Relaxed structures: In2GaN3

The Ga and In atoms of In2GaN3 were arranged in different patterns on the sites that they share. All patterns used one cell of 12 atoms with 6 of these sites, and the atoms and the lattice relaxed.

In2GaN3 (Cc), relaxed in PBEsol (VASP):
{"group": "Cc", "cell": {"a": 5.896, "b": 10.258, "c": 5.873, "beta": 109.05}, "sites": [["Ga", "4a", 0.0418, 0.4203, 0.8779], ["In", "4a", 0.0401, 0.2551, 0.3762], ["In", "4a", 0.0414, 0.0841, 0.8762], ["N", "4a", 0.3918, 0.4152, 0.9895], ["N", "4a", 0.4234, 0.2361, 0.49], ["N", "4a", 0.4301, 0.0705, 0.0214]]}

In2GaN3 (Cm), relaxed in PBEsol (VASP):
{"group": "Cm", "cell": {"a": 5.9, "b": 10.232, "c": 5.916, "beta": 109.32}, "sites": [["Ga", "4b", 0.2894, 0.334, 0.3746], ["In", "2a", 0.2898, 0.5, 0.875], ["In", "2a", 0.2902, 0, 0.377], ["In", "4b", 0.2914, 0.1707, 0.875], ["N", "2a", 0.1681, 0, 0.9977], ["N", "2a", 0.184, 0.5, 0.4875], ["N", "4b", 0.1484, 0.1799, 0.4865], ["N", "4b", 0.1734, 0.3348, 0.0265]]}
